Crystal record: TiTaNi2AlSi3 (Pmm2)

This crystal was built from TiMoNi2Al4 (Pmm2; itself made from TiMoAl6 by substitution) by replacing Mo by Ta, then replacing 75% of the Al by Si in an ordered pattern.

r2SCAN: meta-GGA DFT, gave the structure
PBEsol: plane-wave DFT, relaxed for itself
MACE-MPA-0: machine-learned potential, relaxed for itself

Computing times, on virtual CPUs of a shared AMD EPYC server
Method | k-points | One run
r2SCAN | 12×8×4 | 83 s on 1 CPU
PBEsol | 12×8×4 | 68 s on 1 CPU
r2SCAN (second run) | 12×8×4 | 63 s on 1 CPU
MACE-MPA-0 | n/a | under 1 s on 1 CPU
One run is the wall time to compute the 8-atom cell from scratch, at fixed geometry with those k-points, plus any analysis of its bands, orbitals and charges, which differs between methods.

The cell's proportions changed by 42% as it relaxed. The properties listed below are for a state with no moment on Ni. The density of states is a broadened average over interpolated bands, and can be 20% or more from the value at the Fermi level itself.

The crystal is orthorhombic (Pmm2). Its primitive cell in POSCAR format:
TiTaNi2AlSi3
1.0
3.5302 0 0
0 3.649 0
0 0 8.3481
Si Al Ti Ni Ta
3 1 1 2 1
Direct
0.5 0.5 0.9364
0.5 0 0.73
0.5 0 0.2717
0 0.5 0.2645
0.5 0.5 0.5062
0 0 0.5325
0 0.5 0.7485
0 0 0.0102

Property | r2SCAN | PBEsol | MACE-MPA-0
Formation energy (eV/atom) | −0.372 | −0.443 | −0.408
Volume per atom (Å³) | 13.44 | 13.32 | 13.57
Bulk modulus (GPa) | 171 | 171 | 163
Density of states within 0.4 eV of E_F (states/eV per atom) | 0.55 | 0.59 | n/a
Shear modulus (GPa) | 89 | 85 | 69
Debye temperature from elasticity (K) | 496 | 485 | 438

It has no band gap in r2SCAN, and the states at the Fermi level are mainly Ti d and Ni d.

At 0 K, PBEsol finds no imaginary vibration at the zone centre.